Relaxed structures: FeO

Biaxial strain was applied to FeO in the (111) plane. Positive strain is tensile. The atoms and the rest of the lattice relaxed, so that the only stress is the imposed one.

FeO (Fm-3m), spin-polarized, unstable to distortion according to a learned potential, relaxed in WC (Quantum ESPRESSO):
{"group": "Fm-3m", "cell": {"a": 4.249}, "sites": [["Fe", "4a", 0, 0, 0], ["O", "4b", 0, 0, 0.5]]}

FeO (Fm-3m), spin-polarized, unstable to distortion according to a learned potential, relaxed in LDA (CP2K):
{"group": "Fm-3m", "cell": {"a": 4.192}, "sites": [["Fe", "4a", 0, 0, 0], ["O", "4b", 0, 0, 0.5]]}

FeO (Fm-3m), +0.8% biaxial strain in the (111) plane, spin-polarized, relaxed in PBEsol (ABINIT):
{"group": "R-3m", "cell": {"a": 3.023, "c": 7.263}, "sites": [["Fe", "3a", 0, 0, 0], ["O", "3b", 0, 0, 0.5]]}

FeO (Fm-3m), +0.8% biaxial strain in the (111) plane, spin-polarized, relaxed in r2SCAN (VASP):
{"group": "R-3m", "cell": {"a": 3.041, "c": 7.314}, "sites": [["Fe", "3a", 0, 0, 0], ["O", "3b", 0, 0, 0.5]]}

FeO (Fm-3m), +0.8% biaxial strain in the (111) plane, spin-polarized, relaxed in LDA (CP2K):
{"group": "R-3m", "cell": {"a": 2.988, "c": 7.175}, "sites": [["Fe", "3a", 0, 0, 0], ["O", "3b", 0, 0, 0.5]]}

FeO (Fm-3m), +1.6% biaxial strain in the (111) plane, spin-polarized, relaxed in PBEsol (ABINIT):
{"group": "R-3m", "cell": {"a": 3.047, "c": 7.181}, "sites": [["Fe", "3a", 0, 0, 0], ["O", "3b", 0, 0, 0.5]]}

FeO (Fm-3m), +1.6% biaxial strain in the (111) plane, spin-polarized, relaxed in r2SCAN (VASP):
{"group": "R-3m", "cell": {"a": 3.065, "c": 7.24}, "sites": [["Fe", "3a", 0, 0, 0], ["O", "3b", 0, 0, 0.5]]}

FeO (Fm-3m), +1.6% biaxial strain in the (111) plane, spin-polarized, relaxed in LDA (CP2K):
{"group": "R-3m", "cell": {"a": 3.012, "c": 7.091}, "sites": [["Fe", "3a", 0, 0, 0], ["O", "3b", 0, 0, 0.5]]}

FeO (Fm-3m), +2.4% biaxial strain in the (111) plane, spin-polarized, relaxed in PBEsol (ABINIT):
{"group": "R-3m", "cell": {"a": 3.071, "c": 7.102}, "sites": [["Fe", "3a", 0, 0, 0], ["O", "3b", 0, 0, 0.5]]}

FeO (Fm-3m), +2.4% biaxial strain in the (111) plane, spin-polarized, relaxed in WC (Quantum ESPRESSO):
{"group": "R-3m", "cell": {"a": 3.077, "c": 7.116}, "sites": [["Fe", "3a", 0, 0, 0], ["O", "3b", 0, 0, 0.5]]}

FeO (Fm-3m), +2.4% biaxial strain in the (111) plane, spin-polarized, relaxed in r2SCAN (VASP):
{"group": "R-3m", "cell": {"a": 3.089, "c": 7.167}, "sites": [["Fe", "3a", 0, 0, 0], ["O", "3b", 0, 0, 0.5]]}

FeO (Fm-3m), +2.4% biaxial strain in the (111) plane, spin-polarized, relaxed in LDA (CP2K):
{"group": "R-3m", "cell": {"a": 3.035, "c": 7.009}, "sites": [["Fe", "3a", 0, 0, 0], ["O", "3b", 0, 0, 0.5]]}

FeO (Fm-3m), +2.4% biaxial strain in the (111) plane, other dimensions held, spin-polarized, relaxed in PBEsol (ABINIT):
{"group": "R-3m", "cell": {"a": 3.071, "c": 7.346}, "sites": [["Fe", "3a", 0, 0, 0], ["O", "3b", 0, 0, 0.5]]}

FeO (Fm-3m), +2.4% biaxial strain in the (111) plane, other dimensions held, spin-polarized, relaxed in r2SCAN (VASP):
{"group": "R-3m", "cell": {"a": 3.089, "c": 7.39}, "sites": [["Fe", "3a", 0, 0, 0], ["O", "3b", 0, 0, 0.5]]}

FeO (Fm-3m), +2.4% biaxial strain in the (111) plane, other dimensions held, spin-polarized, relaxed in LDA (CP2K):
{"group": "R-3m", "cell": {"a": 3.035, "c": 7.261}, "sites": [["Fe", "3a", 0, 0, 0], ["O", "3b", 0, 0, 0.5]]}
